Computed properties of Rb3SiTe3 (C2/m)

Rb3SiTe3 was built from K3SiTe3 (C2/m) by replacing K by Rb.

How was it computed?
Structure relaxed by PBEsol in the program VASP. Relaxed separately: the hybrid HSE06 (VASP), the machine-learned potential SevenNet-0 and r2SCAN (VASP).

Computing times, on virtual CPUs of a shared Intel Xeon server
Method | k-points | One run
PBEsol (VASP) | 3×3×3 | 5.6 min on 1 CPU
r2SCAN (VASP) | 3×3×3 | 4 min on 4 CPUs
HLE17 (VASP) | 3×3×3 | 20 min on 1 CPU
sX-LDA (VASP) | 2×2×2 | 3.3 min on 16 CPUs
HSE06 (VASP) | 2×2×2 | 6.6 min on 16 CPUs
SevenNet-0 | n/a | under 1 s on 1 CPU
One run is the wall time to compute the 14-atom cell from scratch, at fixed geometry with those k-points, plus any analysis of its bands, orbitals and charges, which differs between methods. Semilocal runs correct the energies, forces and stresses of HSE06 (VASP) for a coarse k-mesh, and a single run's time leaves them out.

Spin-orbit coupling is left out of the properties listed below, though the crystal holds Te. The HSE06 k-mesh is coarse, which can put its gap about 0.05 eV off.

What does the calculation predict?
Property | PBEsol | HSE06 | SevenNet-0 | r2SCAN
Band gap (eV) | 1.71 | 2.59 | n/a | 2.12
Formation energy (eV/atom) | −0.800 | −0.929 | −0.854 | −0.994
Volume per atom (Å³) | 39.91 | 42.01 | 43.10 | 41.66
Mean static permittivity | 8.6 | n/a | n/a | n/a
Bulk modulus (GPa) | 14 | n/a | 10 | 15
Harmonic-mean electron mass (m_e) | 0.519 | n/a | n/a | 0.548
Harmonic-mean hole mass (m_e) | 0.83 | n/a | n/a | 0.96
Mean electronic permittivity | 4.87 | n/a | n/a | n/a

In PBEsol the gap is indirect; the valence edge is mainly Te p; the conduction edge is mainly Si s and Te p. HLE17 in the program VASP disagrees on the harmonic-mean hole mass, giving 1.24 m_e.

What is known of its stability?
At 0 K, PBEsol finds no imaginary vibration at the zone centre.

Where are the atoms?
data_Rb3SiTe3
_symmetry_space_group_name_H-M 'C2/m'
_symmetry_Int_Tables_number 12
_cell_length_a 9.833
_cell_length_b 14.075
_cell_length_c 9.01
_cell_angle_alpha 90
_cell_angle_beta 116.34
_cell_angle_gamma 90
loop_
_atom_site_label
_atom_site_fract_x
_atom_site_fract_y
_atom_site_fract_z
Si1 0.6055 0 0.1364
Rb1 0.25 0.25 0
Rb2 0 0.1613 0.5
Rb3 0.2895 0 0.325
Te1 0.8568 0 0.121
Te2 0.0945 0.3538 0.2931